Tetragonal GdNiPb2 from first principles

GdNiPb2 was derived from GdNiSb2 (P4/nmm) by replacing Sb by Pb.

How was it computed?
Structure relaxed by PBEsol in the program VASP. Also run on that structure: r2SCAN+SOC (VASP).

Computing times, on virtual CPUs of a shared Intel Xeon server
Method | k-points | One run
PBEsol (VASP) | 9×9×4 | 4.1 min on 16 CPUs
r2SCAN (VASP) | 9×9×4 | 32 min on 12 CPUs
r2SCAN+SOC (VASP) | 9×9×4 | 2.4 h on 16 CPUs
One run is the wall time to compute the 8-atom cell from scratch, at fixed geometry with those k-points, plus any analysis of its bands, orbitals and charges, which differs between methods.

PBEsol: Without U the 4f levels lie too near the Fermi level. r2SCAN+SOC: Without U the 4f levels lie too near the Fermi level; the spins' axis needn't be the easy one; such a functional's orbital moments tend to be too small, by 30 to 50% in metallic Fe and Co and several times over in CoO; the orbital moments and any gap depend on which of an open shell's states the run finds, which needn't be the lowest. The density of states is a broadened average over interpolated bands, and can be 20% or more from the value at the Fermi level itself. The spins were started parallel, and another order may lie lower.

Where are the atoms?
The crystal is tetragonal (P4/nmm). Its primitive cell in JSON:
{"lattice_angstrom": [[4.4735, 0.0, 0.0], [0.0, 4.4735, 0.0], [0.0, 0.0, 9.1603]], "species": ["Ni", "Ni", "Pb", "Pb", "Pb", "Pb", "Gd", "Gd"], "fractional": [[0.0, 0.0, 0.0], [0.5, 0.5, 0.0], [0.0, 0.0, 0.5], [0.5, 0.5, 0.5], [0.5, 0.0, 0.8365], [0.0, 0.5, 0.1635], [0.5, 0.0, 0.2118], [0.0, 0.5, 0.7882]]}

What does the calculation predict?
Method | Formation energy (eV/atom) | Spin moment per atom (μB) | Volume per atom (Å³) | Density of states at E_F (states/eV per atom)
PBEsol | −0.347 | 1.78 | 22.91 | 0.71
r2SCAN+SOC | n/a | 1.79 | n/a | 0.64

It has no band gap in PBEsol, and the states at the Fermi level are mainly Ni d and Pb p.

What is known of its stability?
At 0 K, the machine-learned potential PET-OMat-S finds it unstable, with imaginary vibration at the zone centre (down to 27i cm⁻¹).